Relaxed structures: LaVO3

In LaVO3, every La atom was replaced by Ce, Sm, Er or Lu. Each began in the structure of LaVO3, and the atoms and the lattice relaxed within its symmetry.

SmVO3 (Pm-3m), spin-polarized, unstable to distortion according to a learned potential, relaxed in PBEsol (VASP):
{"group": "Pm-3m", "cell": {"a": 3.799}, "sites": [["O", "3c", 0, 0.5, 0.5], ["Sm", "1a", 0, 0, 0], ["V", "1b", 0.5, 0.5, 0.5]]}

LuVO3 (Pm-3m), held on the lattice of LaVO3, spin-polarized, relaxed in PBEsol (VASP):
{"group": "Pm-3m", "cell": {"a": 3.841}, "sites": [["Lu", "1a", 0, 0, 0], ["O", "3c", 0, 0.5, 0.5], ["V", "1b", 0.5, 0.5, 0.5]]}

LuVO3 (Pm-3m), held on the lattice of LaVO3, spin-polarized, relaxed in TPSS (VASP) (doubtful):
{"group": "Pm-3m", "cell": {"a": 3.907}, "sites": [["Lu", "1a", 0, 0, 0], ["O", "3c", 0, 0.5, 0.5], ["V", "1b", 0.5, 0.5, 0.5]]}
